Relaxed structures: VW2NbS8

In VW2NbS8, one S atom in 16 (site 3 of 4) was replaced by P or Cl. All runs used one cell of 24 atoms, in which the atoms and the lattice relaxed.

VW2NbS8 (Pmm2), spin-polarized, relaxed in r2SCAN+D3(BJ)-ATM (doubtful):
{"group": "Pmm2", "cell": {"a": 3.217, "b": 12.387, "c": 5.567}, "sites": [["Nb", "1c", 0.5, 0, 0.6654], ["S", "2g", 0, 0.1259, 0.8417], ["S", "2g", 0, 0.3754, 0.1676], ["S", "2h", 0.5, 0.1221, 0.3237], ["S", "2h", 0.5, 0.3753, 0.6675], ["V", "1a", 0, 0, 0.1653], ["W", "1b", 0, 0.5, 0.8342], ["W", "1d", 0.5, 0.5, 0.3341]]}

P substituting for S (site 3 of 4) in VW2NbS8 (Pmm2), 1 in 16, spin-polarized, relaxed in PBE+D3(BJ):
24
Lattice="-3.1993 0.012 -5.5378 3.1993 0.012 -5.5378 0 -11.7708 0.0261" pbc="T T T"
V 0 -11.746 -10.132
P 0 -7.465 -10.148
S 0 -4.333 -10.139
Nb -1.602 -11.728 -7.351
Nb 1.602 -11.728 -7.351
S -1.602 -7.439 -7.377
S 1.602 -7.439 -7.377
S -1.588 -4.335 -7.365
S 1.588 -4.335 -7.365
S 0 -10.175 -6.37
W 0 -5.894 -6.45
S 0 -1.517 -6.401
V 0 -11.735 -4.594
S 0 -7.444 -4.603
S 0 -4.342 -4.613
S -1.612 -10.231 -3.723
S 1.612 -10.231 -3.723
W -1.601 -5.903 -3.683
W 1.601 -5.903 -3.683
S -1.595 -1.476 -3.747
S 1.595 -1.476 -3.747
W 0 -5.906 -0.913
S 0 -1.537 -0.868
S 0 -10.185 -0.815

Cl substituting for S (site 3 of 4) in VW2NbS8 (Pmm2), 1 in 16, spin-polarized, relaxed in PBE+D3(BJ):
24
Lattice="-3.1812 -0.002 -5.509 3.1812 -0.002 -5.509 0 -11.8084 -0.0044" pbc="T T T"
Cl 0 -7.536 -10.096
S 0 -4.363 -10.097
V 0 -0.004 -10.115
S -1.606 -4.322 -7.353
S 1.606 -4.322 -7.353
S -1.586 -7.474 -7.34
S 1.586 -7.474 -7.34
Nb -1.587 -0.003 -7.341
Nb 1.587 -0.003 -7.341
S 0 -10.244 -6.376
W 0 -5.893 -6.423
S 0 -1.568 -6.37
S 0 -7.474 -4.592
S 0 -4.32 -4.57
V 0 -0.002 -4.611
S -1.589 -10.305 -3.742
S 1.589 -10.305 -3.742
W -1.574 -5.902 -3.661
W 1.574 -5.902 -3.661
S -1.59 -1.504 -3.737
S 1.59 -1.504 -3.737
S 0 -10.248 -0.869
W 0 -5.901 -0.933
S 0 -1.56 -0.861

Cl substituting for S (site 3 of 4) in VW2NbS8 (Pmm2), 1 in 16, spin-polarized, relaxed in r2SCAN+D3(BJ)-ATM (doubtful):
24
Lattice="-3.2127 -0.0002 -5.5691 3.2127 -0.0002 -5.5691 0 -12.1853 -0.0004" pbc="T T T"
V 0 -12.179 -10.221
Cl 0 -7.715 -10.204
S 0 -4.588 -10.204
Nb -1.605 -12.181 -7.441
Nb 1.605 -12.181 -7.441
S -1.601 -7.641 -7.417
S 1.601 -7.641 -7.417
S -1.621 -4.533 -7.429
S 1.621 -4.533 -7.429
S 0 -10.622 -6.45
W 0 -6.084 -6.49
S 0 -1.553 -6.447
V 0 -12.178 -4.653
S 0 -7.641 -4.64
S 0 -4.533 -4.617
S -1.607 -10.668 -3.767
S 1.607 -10.668 -3.767
S -1.607 -1.503 -3.768
S 1.607 -1.503 -3.768
W -1.58 -6.094 -3.692
W 1.58 -6.094 -3.692
W 0 -6.093 -0.953
S 0 -10.623 -0.881
S 0 -1.55 -0.878
